Computed properties of GeSi4C4Sn (R3m)

The starting structure is that of SiC (R3m), with 1/5 of the C replaced by Ge and 1/5 of the Si replaced by Sn in one ordered arrangement.

Method
We optimised the atoms and lattice with plane-wave rev-vdW-DF2 in VASP, keeping the symmetry.

Computing times, on virtual CPUs of a shared server
Method | k-points | One run
rev-vdW-DF2 (VASP) | 11×11×11 | 2.5 min on 6 CPUs
LAK (VASP) | 11×11×11 | 10 min on 4 CPUs
One run is the wall time to compute the 10-atom cell from scratch, at fixed geometry with those k-points, plus any analysis of its bands, orbitals and charges, which differs between methods.

A machine-learned potential finds that this structure, once disturbed, distorts and gains at least 17 meV per atom. The density of states is a broadened average over interpolated bands, and can be 20% or more from the value at the Fermi level itself. The formation energy's elemental references include diamond-cubic C.

Structure
The crystal is trigonal (R3m). Its primitive cell in fractional coordinates:
a, b, c = 3.092, 3.092, 16.303 Å; α, β, γ = 95.44°, 90°, 120°
C 0.8428 0.6856 0.5284
C 0.406 0.8119 0.2179
C 0.1247 0.2495 0.3742
C 0.0207 0.0415 0.0622
Si 0.6745 0.349 0.0235
Si 0.4452 0.8904 0.3356
Si 0.164 0.328 0.492
Si 0.0599 0.1197 0.1796
Ge 0.6231 0.2461 0.8692
Sn 0.8892 0.7783 0.6674

Properties
Formation energy (eV/atom): rev-vdW-DF2 gives −0.069
Volume per atom (Å³): rev-vdW-DF2 gives 13.41
Density of states at E_F (states/eV per atom): rev-vdW-DF2 gives 0.16

It has no band gap in rev-vdW-DF2.